Relaxed structures: LiMnO2

One point defect at a time was put into LiMnO2: Li-on-Mn antisite; Li interstitial. The perfect cell has 32 atoms. Its lattice was held, and the atoms relaxed.

A neutral Li-on-Mn antisite in LiMnO2 (P2/c), 32-atom cell, spin-polarized, relaxed in PBE (VASP):
32
Lattice="-5.5968 -0.0016 0 -0.0013 -4.692 5.7329 0.0013 4.692 5.7329" pbc="T T T"
Mn -2.809 -0.123 0.743
Mn -5.586 -0.165 0.756
O -1.403 -0.07 2.022
O -4.196 -0.017 2.035
Li -5.59 0.204 3.529
Li -2.801 0.217 3.529
O -2.811 -2.362 3.745
O -5.586 -2.332 3.745
O -2.731 2.343 3.666
O -0.066 2.348 3.666
Mn -4.198 -2.347 5.021
Mn -1.4 -2.346 4.992
Li -4.197 2.345 4.963
Mn -1.399 2.346 4.957
O -4.197 -0.297 5.142
O -1.394 0.329 5.113
O -2.779 -2.348 6.313
O -0.021 -2.344 6.313
O -2.768 2.33 6.369
O -0.029 2.361 6.369
Mn -5.586 0.12 6.476
Mn -2.81 0.162 6.489
O -4.2 0.015 7.768
O -1.396 0.069 7.755
Li -1.4 -2.346 7.947
Li -4.197 2.345 7.881
Li -1.399 2.346 7.879
Li -4.198 -2.347 8.027
Li -5.594 -0.219 9.262
Li -2.805 -0.206 9.262
O -1.405 -0.33 10.846
O -4.199 0.295 10.875

A neutral Li interstitial in LiMnO2 (P2/c), 32-atom cell, spin-polarized, relaxed in PBE (VASP):
33
Lattice="-5.5968 -0.0016 0 -0.0013 -4.692 5.7329 0.0013 4.692 5.7329" pbc="T T T"
Mn -5.581 -0.072 0.853
Mn -2.823 -0.012 0.873
O -4.2 -0.176 2.159
O -1.403 -0.231 2.155
Li -1.4 1.099 3.368
Li -5.456 -0.523 3.594
Li -2.931 -0.529 3.591
O -2.72 2.519 3.639
O -0.07 2.523 3.638
O -5.588 -2.466 3.734
O -2.819 -2.467 3.738
Mn -4.193 2.391 4.906
Mn -1.404 -2.448 5.045
O -1.408 -0.007 5.014
Mn -1.397 2.659 5.037
Mn -4.208 -2.491 5.065
O -4.176 0.035 5.056
O -5.592 2.354 6.331
O -2.787 2.358 6.32
O -2.804 -2.353 6.397
O -0.014 -2.317 6.394
Mn -5.593 0.115 6.39
Mn -2.792 0.11 6.399
O -4.178 0.076 7.716
O -1.409 0.126 7.716
Li -1.399 -1.786 7.81
Li -4.201 -2.1 7.911
Li -4.19 2.218 7.891
Li -1.403 2.262 7.931
Li -5.573 0.099 9.263
Li -2.818 0.099 9.272
O -4.2 0.011 10.905
O -1.408 0.068 10.919
